Relaxed structures: HfCo2Ga

One point defect at a time was put into HfCo2Ga: Ga vacancy; Hf vacancy. The perfect cell has 32 atoms. Its lattice was held, and the atoms relaxed.

HfCo2Ga (Fm-3m), spin-polarized, relaxed in r2SCAN (our DFT code):
{"group": "Fm-3m", "cell": {"a": 5.987}, "sites": [["Co", "8c", 0.25, 0.25, 0.25], ["Ga", "4b", 0, 0, 0.5], ["Hf", "4a", 0, 0, 0]]}

HfCo2Ga (Fm-3m), spin-polarized, relaxed in SOGGA11 (VASP):
{"group": "Fm-3m", "cell": {"a": 6.103}, "sites": [["Co", "8c", 0.25, 0.25, 0.25], ["Ga", "4b", 0, 0, 0.5], ["Hf", "4a", 0, 0, 0]]}

A neutral Ga vacancy in HfCo2Ga (Fm-3m), 32-atom cell, spin-polarized, relaxed in r2SCAN (our DFT code):
{"group": "Fm-3m", "cell": {"a": 11.974}, "sites": [["Co", "32f", 0.1243, 0.1243, 0.1243], ["Co", "32f", 0.1263, 0.1263, 0.3737], ["Ga", "4a", 0, 0, 0], ["Ga", "24d", 0, 0.25, 0.25], ["Hf", "8c", 0.25, 0.25, 0.25], ["Hf", "24e", 0, 0, 0.2539]]}

A neutral Ga vacancy in HfCo2Ga (Fm-3m), 32-atom cell, spin-polarized, relaxed in PBEsol (our DFT code):
{"group": "Fm-3m", "cell": {"a": 11.898}, "sites": [["Co", "32f", 0.1242, 0.1242, 0.1242], ["Co", "32f", 0.1262, 0.1262, 0.3738], ["Ga", "4a", 0, 0, 0], ["Ga", "24d", 0, 0.25, 0.25], ["Hf", "8c", 0.25, 0.25, 0.25], ["Hf", "24e", 0, 0, 0.2541]]}

A neutral Ga vacancy in HfCo2Ga (Fm-3m), 32-atom cell, spin-polarized, relaxed in SOGGA11 (VASP):
{"group": "Fm-3m", "cell": {"a": 12.206}, "sites": [["Co", "32f", 0.1241, 0.1241, 0.1241], ["Co", "32f", 0.1263, 0.1263, 0.3737], ["Ga", "4a", 0, 0, 0], ["Ga", "24d", 0, 0.25, 0.25], ["Hf", "8c", 0.25, 0.25, 0.25], ["Hf", "24e", 0, 0, 0.2543]]}

A neutral Hf vacancy in HfCo2Ga (Fm-3m), 32-atom cell, spin-polarized, relaxed in r2SCAN (our DFT code):
{"group": "Fm-3m", "cell": {"a": 11.974}, "sites": [["Co", "32f", 0.1203, 0.1203, 0.1203], ["Co", "32f", 0.1243, 0.1243, 0.3757], ["Ga", "8c", 0.25, 0.25, 0.25], ["Ga", "24e", 0, 0, 0.2479], ["Hf", "4b", 0, 0, 0.5], ["Hf", "24d", 0, 0.25, 0.25]]}

A neutral Hf vacancy in HfCo2Ga (Fm-3m), 32-atom cell, spin-polarized, relaxed in PBEsol (our DFT code):
{"group": "Fm-3m", "cell": {"a": 11.898}, "sites": [["Co", "32f", 0.1216, 0.1216, 0.1216], ["Co", "32f", 0.1241, 0.1241, 0.3759], ["Ga", "8c", 0.25, 0.25, 0.25], ["Ga", "24e", 0, 0, 0.2452], ["Hf", "4b", 0, 0, 0.5], ["Hf", "24d", 0, 0.25, 0.25]]}

A neutral Hf vacancy in HfCo2Ga (Fm-3m), 32-atom cell, spin-polarized, relaxed in SOGGA11 (VASP):
{"group": "Fm-3m", "cell": {"a": 12.206}, "sites": [["Co", "32f", 0.1221, 0.1221, 0.1221], ["Co", "32f", 0.1242, 0.1242, 0.3758], ["Ga", "8c", 0.25, 0.25, 0.25], ["Ga", "24e", 0, 0, 0.2455], ["Hf", "4b", 0, 0, 0.5], ["Hf", "24d", 0, 0.25, 0.25]]}
